Relaxed structures: YGa2

In YGa2, every Y atom was replaced by Sr or La. Each began in the structure of YGa2, and the atoms and the lattice relaxed within its symmetry.

YGa2 (P6/mmm), relaxed in PBE (VASP):
{"group": "P6/mmm", "cell": {"a": 4.216, "c": 4.118}, "sites": [["Ga", "2d", "1/3", "2/3", 0.5], ["Y", "1a", 0, 0, 0]]}

YGa2 (P6/mmm), relaxed in revTPSS (VASP):
{"group": "P6/mmm", "cell": {"a": 4.164, "c": 4.048}, "sites": [["Ga", "2d", "1/3", "2/3", 0.5], ["Y", "1a", 0, 0, 0]]}

SrGa2 (P6/mmm), relaxed in PBE (VASP):
{"group": "P6/mmm", "cell": {"a": 4.369, "c": 4.778}, "sites": [["Ga", "2d", "1/3", "2/3", 0.5], ["Sr", "1a", 0, 0, 0]]}

SrGa2 (P6/mmm), relaxed in WC (Quantum ESPRESSO):
{"group": "P6/mmm", "cell": {"a": 4.304, "c": 4.693}, "sites": [["Ga", "2d", "1/3", "2/3", 0.5], ["Sr", "1a", 0, 0, 0]]}

SrGa2 (P6/mmm), relaxed in revTPSS (VASP):
{"group": "P6/mmm", "cell": {"a": 4.31, "c": 4.72}, "sites": [["Ga", "2d", "1/3", "2/3", 0.5], ["Sr", "1a", 0, 0, 0]]}

LaGa2 (P6/mmm), relaxed in PBE (VASP):
{"group": "P6/mmm", "cell": {"a": 4.332, "c": 4.453}, "sites": [["Ga", "2d", "1/3", "2/3", 0.5], ["La", "1a", 0, 0, 0]]}

LaGa2 (P6/mmm), relaxed in WC (Quantum ESPRESSO):
{"group": "P6/mmm", "cell": {"a": 4.278, "c": 4.385}, "sites": [["Ga", "2d", "1/3", "2/3", 0.5], ["La", "1a", 0, 0, 0]]}

LaGa2 (P6/mmm), relaxed in revTPSS (VASP):
{"group": "P6/mmm", "cell": {"a": 4.279, "c": 4.374}, "sites": [["Ga", "2d", "1/3", "2/3", 0.5], ["La", "1a", 0, 0, 0]]}

LaGa2 (P6/mmm), held on the lattice of YGa2, relaxed in PBE (VASP):
{"group": "P6/mmm", "cell": {"a": 4.216, "c": 4.118}, "sites": [["Ga", "2d", "1/3", "2/3", 0.5], ["La", "1a", 0, 0, 0]]}

LaGa2 (P6/mmm), held on the lattice of YGa2, relaxed in WC (Quantum ESPRESSO):
{"group": "P6/mmm", "cell": {"a": 4.169, "c": 4.05}, "sites": [["Ga", "2d", "1/3", "2/3", 0.5], ["La", "1a", 0, 0, 0]]}

LaGa2 (P6/mmm), held on the lattice of YGa2, relaxed in revTPSS (VASP):
{"group": "P6/mmm", "cell": {"a": 4.164, "c": 4.048}, "sites": [["Ga", "2d", "1/3", "2/3", 0.5], ["La", "1a", 0, 0, 0]]}
